Computed properties of In2GaBi3 (Imm2)

This crystal was modelled from In2GaSb3 (Imm2; itself made from InSb by substitution) by replacing Sb by Bi.

Structure relaxed by PBEsol in our DFT code. Relaxed separately: the machine-learned potential PET-MAD-S 1.6.

Computing times, on virtual CPUs of a shared Intel Xeon (Granite Rapids) server
Method | k-points | One run
PBEsol (our DFT code) | 8×8×8 | 4.7 min on 1 CPU
r2SCAN (VASP) | 8×8×8 | not given
PET-MAD-S 1.6 | n/a | under 1 s on 1 CPU
One run is the wall time to compute the 6-atom cell from scratch, at fixed geometry with those k-points, plus any analysis of its bands, orbitals and charges, which differs between methods.

The density of states is a broadened average over interpolated bands, and can be 20% or more from the value at the Fermi level itself. The orbitals' densities at the program's own Fermi level add up to more than the PBEsol density of states. Two such values in three are over 10% too low, and some by half.

Property | PBEsol | PET-MAD-S 1.6
Formation energy (eV/atom) | 0.059 | −0.066
Volume per atom (Å³) | 35.77 | 36.20
Bulk modulus (GPa) | 38 | 35
Density of states at E_F (states/eV per atom) | 0.11 | n/a
Shear modulus (GPa) | 16 | 19
Debye temperature from elasticity (K) | 149 | 165
Highest phonon at Γ (cm⁻¹) | 170 | 174

It has no band gap in PBEsol.

At 0 K, PBEsol finds no imaginary vibration at the zone centre. In PBEsol it is unstable against its elements.

The crystal is orthorhombic (Imm2). Its primitive cell in fractional coordinates:
a, b, c = 4.654, 6.6, 8.07 Å; α, β, γ = 65.86°, 106.76°, 90°
Ga 0 0.9997 0
In 0.3356 0.664 0.6712
In 0.6644 0.3352 0.3288
Bi 0.5 0.2289 0
Bi 0.8396 0.9215 0.6792
Bi 0.1604 0.6007 0.3208